Relaxed structures: Sc2NbSi2

In Sc2NbSi2, one Nb atom in 6 was replaced by Zr, Hf or W. All runs used one cell of 30 atoms, in which the atoms and the lattice relaxed.

Sc2NbSi2 (P4/mbm), relaxed in PBEsol:
{"group": "P4/mbm", "cell": {"a": 6.859, "c": 3.703}, "sites": [["Nb", "2b", 0, 0, 0.5], ["Sc", "4g", 0.1755, 0.6755, 0], ["Si", "4h", 0.1268, 0.3732, 0.5]]}

Sc2NbSi2 (P4/mbm), relaxed in r2SCAN+SOC:
{"group": "P4/mbm", "cell": {"a": 6.894, "c": 3.778}, "sites": [["Nb", "2b", 0, 0, 0.5], ["Sc", "4g", 0.1759, 0.6759, 0], ["Si", "4h", 0.1265, 0.3735, 0.5]]}

Zr substituting for Nb in Sc2NbSi2 (P4/mbm), 1 in 6, relaxed in r2SCAN:
{"group": "P4/m", "cell": {"a": 6.931, "c": 11.331}, "sites": [["Nb", "1c", 0.5, 0.5, 0], ["Nb", "2g", 0, 0, 0.3377], ["Nb", "2h", 0.5, 0.5, 0.3308], ["Sc", "4k", 0.1767, 0.6754, 0.5], ["Sc", "8l", 0.1788, 0.6724, 0.1683], ["Si", "4j", 0.129, 0.3789, 0], ["Si", "8l", 0.1257, 0.3729, 0.334], ["Zr", "1a", 0, 0, 0]]}

Zr substituting for Nb in Sc2NbSi2 (P4/mbm), 1 in 6, relaxed in PBEsol:
{"group": "P4/m", "cell": {"a": 6.897, "c": 11.098}, "sites": [["Nb", "1c", 0.5, 0.5, 0], ["Nb", "2g", 0, 0, 0.3371], ["Nb", "2h", 0.5, 0.5, 0.3306], ["Sc", "4k", 0.1762, 0.675, 0.5], ["Sc", "8l", 0.1782, 0.6724, 0.1679], ["Si", "4j", 0.1292, 0.3785, 0], ["Si", "8l", 0.126, 0.3726, 0.3339], ["Zr", "1a", 0, 0, 0]]}

Zr substituting for Nb in Sc2NbSi2 (P4/mbm), 1 in 6, relaxed in r2SCAN+SOC:
{"group": "P4/m", "cell": {"a": 6.931, "c": 11.331}, "sites": [["Nb", "1c", 0.5, 0.5, 0], ["Nb", "2g", 0, 0, 0.3381], ["Nb", "2h", 0.5, 0.5, 0.331], ["Sc", "4k", 0.1768, 0.6754, 0.5], ["Sc", "8l", 0.1787, 0.6724, 0.1683], ["Si", "4j", 0.129, 0.3789, 0], ["Si", "8l", 0.1257, 0.3729, 0.3339], ["Zr", "1a", 0, 0, 0]]}

Hf substituting for Nb in Sc2NbSi2 (P4/mbm), 1 in 6, relaxed in r2SCAN:
{"group": "P4/m", "cell": {"a": 6.917, "c": 11.352}, "sites": [["Hf", "1a", 0, 0, 0], ["Nb", "1c", 0.5, 0.5, 0], ["Nb", "2g", 0, 0, 0.336], ["Nb", "2h", 0.5, 0.5, 0.3312], ["Sc", "4k", 0.1764, 0.6757, 0.5], ["Sc", "8l", 0.1783, 0.6727, 0.1683], ["Si", "4j", 0.1285, 0.3775, 0], ["Si", "8l", 0.126, 0.3731, 0.3339]]}

Hf substituting for Nb in Sc2NbSi2 (P4/mbm), 1 in 6, relaxed in PBEsol:
{"group": "P4/m", "cell": {"a": 6.887, "c": 11.107}, "sites": [["Hf", "1a", 0, 0, 0], ["Nb", "1c", 0.5, 0.5, 0], ["Nb", "2g", 0, 0, 0.3357], ["Nb", "2h", 0.5, 0.5, 0.3309], ["Sc", "4k", 0.1762, 0.6753, 0.5], ["Sc", "8l", 0.1778, 0.6726, 0.168], ["Si", "4j", 0.1289, 0.3774, 0], ["Si", "8l", 0.1261, 0.3728, 0.3338]]}

Hf substituting for Nb in Sc2NbSi2 (P4/mbm), 1 in 6, relaxed in r2SCAN+SOC:
{"group": "P4/m", "cell": {"a": 6.916, "c": 11.352}, "sites": [["Hf", "1a", 0, 0, 0], ["Nb", "1c", 0.5, 0.5, 0], ["Nb", "2g", 0, 0, 0.3359], ["Nb", "2h", 0.5, 0.5, 0.3316], ["Sc", "4k", 0.1764, 0.6759, 0.5], ["Sc", "8l", 0.1783, 0.6727, 0.1683], ["Si", "4j", 0.1285, 0.3774, 0], ["Si", "8l", 0.1259, 0.3731, 0.3339]]}

W substituting for Nb in Sc2NbSi2 (P4/mbm), 1 in 6, relaxed in r2SCAN:
{"group": "P4/m", "cell": {"a": 6.851, "c": 11.376}, "sites": [["Nb", "1c", 0.5, 0.5, 0], ["Nb", "2g", 0, 0, 0.3333], ["Nb", "2h", 0.5, 0.5, 0.3348], ["Sc", "4k", 0.1755, 0.6764, 0.5], ["Sc", "8l", 0.1739, 0.6785, 0.1662], ["Si", "4j", 0.125, 0.3702, 0], ["Si", "8l", 0.1269, 0.3739, 0.333], ["W", "1a", 0, 0, 0]]}

W substituting for Nb in Sc2NbSi2 (P4/mbm), 1 in 6, relaxed in PBEsol:
{"group": "P4/m", "cell": {"a": 6.82, "c": 11.151}, "sites": [["Nb", "1c", 0.5, 0.5, 0], ["Nb", "2g", 0, 0, 0.3321], ["Nb", "2h", 0.5, 0.5, 0.3349], ["Sc", "4k", 0.1751, 0.6761, 0.5], ["Sc", "8l", 0.1738, 0.6776, 0.1663], ["Si", "4j", 0.1255, 0.3699, 0], ["Si", "8l", 0.1274, 0.3735, 0.3331], ["W", "1a", 0, 0, 0]]}

W substituting for Nb in Sc2NbSi2 (P4/mbm), 1 in 6, relaxed in r2SCAN+SOC:
{"group": "P4/m", "cell": {"a": 6.851, "c": 11.38}, "sites": [["Nb", "1c", 0.5, 0.5, 0], ["Nb", "2g", 0, 0, 0.3333], ["Nb", "2h", 0.5, 0.5, 0.3346], ["Sc", "4k", 0.1754, 0.6764, 0.5], ["Sc", "8l", 0.1739, 0.6784, 0.1662], ["Si", "4j", 0.125, 0.3703, 0], ["Si", "8l", 0.1269, 0.3739, 0.333], ["W", "1a", 0, 0, 0]]}
